RbMn2O3 (R-3m)

The starting structure is that of KPd2O3 (R-3m), with Pd replaced by Mn, and K replaced by Rb.

VASP relaxed the atoms and the lattice in PBE+U, with PBE PAW potentials (O, Mn_pv, Rb_sv), a 520 eV cutoff, Gaussian smearing of 0.05 eV, U = 3.9 eV on Mn d and 5×5×5 k-points along the computed cell's own vectors. r2SCAN was run once at that geometry, with no U, from the same starting spins. The spins are collinear and spin–orbit coupling is left out, so no moment has an orbital part. An atom's moment is the part within a sphere round it, so the atoms' moments needn't add up to the cell's. In a test, such moments on V to Ni lay typically 0.2 to 0.4 μB from measured ordered moments. In a test, a search of spin orders like the one below ended with antiparallel spins for three in four known antiferromagnets, and with parallel ones for seven in eight ferromagnets.

Computing times, on virtual CPUs of a shared Intel Xeon server
Method | k-points | Work | Runs | Total CPU time
PBE+U (VASP) | 5×5×5 | 1 cell of 12 atoms, relaxed | 6 | 3.7 h
r2SCAN (VASP) | 5×5×5 | 1 cell of 12 atoms, fixed geometry | 1 | 46 min
A total includes any relaxation, mostly from another method's geometry, and further runs for band edges, spin states, other properties or references, whose cells and meshes can differ.

The PBE+U formation energy is against the pure elements, each relaxed by the same method but with no U on Mn. It includes the fitted corrections of Wang et al. (2021) that the Materials Project uses: −0.687 eV for each O and −1.668 eV for each Mn. In a test on known compounds, such values lay typically 0.05 eV per atom from measured enthalpies, and over 0.18 in one case of ten. It doesn't show whether the crystal is stable against other compounds.

The crystal is trigonal, R-3m (No. 166, hexagonal axes), with a = 6.273 Å, c = 19.343 Å. These and the sites are of the conventional cell, and the computed one has 12 atoms.

Element | Site | Position | Spin moment in PBE+U (μB) | Spin moment in r2SCAN (μB)
O | 18h | 0.3691, 0.1845, 0.0469 | −0.02 | 0.03
Mn | 9e | 0, 1/2, 0 | 3.72 | 3.53
Mn | 3a | 0, 0, 0 | 4.60 | 4.43
Rb | 6c | 0, 0, 0.1677 | 0.00 | 0.00

Net spin moment of the 12-atom cell: PBE+U gives 16.00 μB, r2SCAN gives 15.68 μB
Formation energy: PBE+U gives −1.811 eV/atom
Volume: PBE+U gives 18.31 Å³ per atom

In PBE+U the state given has parallel spins, and a gap at the computed k-points. Its spins started with sizes of 5 μB on Mn. The crystal was first relaxed from a start with parallel spins, and two other patterns of signs were then tried at that geometry. The first state is the one given. The nearest other had antiparallel spins that cancel, and lay within 1 meV per atom of Mn of it, above or below. So small a difference leaves the true order open. The relaxation kept the symmetry of the atoms and their starting spins. Any distortions of under 0.02 Å were then averaged out.